Relaxed structures: Ga2Al2P3As

In Ga2Al2P3As, a fraction x of the Ga atoms was replaced by In. Every composition used one cell of 16 atoms with 4 of these sites, and the atoms and the lattice relaxed.

InGaAl2P3As (Ima2), relaxed in PBE (VASP):
{"group": "Ima2", "cell": {"a": 8.036, "b": 8.024, "c": 11.316}, "sites": [["Al", "4a", 0, 0, 0.0052], ["Al", "4a", 0, 0, 0.4993], ["As", "4b", 0.25, 0.0097, 0.8809], ["Ga", "4b", 0.25, 0.2455, 0.2476], ["In", "4b", 0.25, 0.7453, 0.7478], ["P", "4b", 0.25, 0.0103, 0.3809], ["P", "8c", 0.0103, 0.2494, 0.6192]]}

In2Al2P3As (Amm2), relaxed in PBE (VASP):
{"group": "Amm2", "cell": {"a": 4.089, "b": 8.151, "c": 11.581}, "sites": [["Al", "2a", 0, 0, 0.5006], ["Al", "2a", 0, 0, 0.9951], ["As", "2b", 0.5, 0, 0.1138], ["In", "4e", 0.5, 0.2455, 0.7523], ["P", "2b", 0.5, 0, 0.6133], ["P", "4d", 0, 0.2494, 0.3863]]}
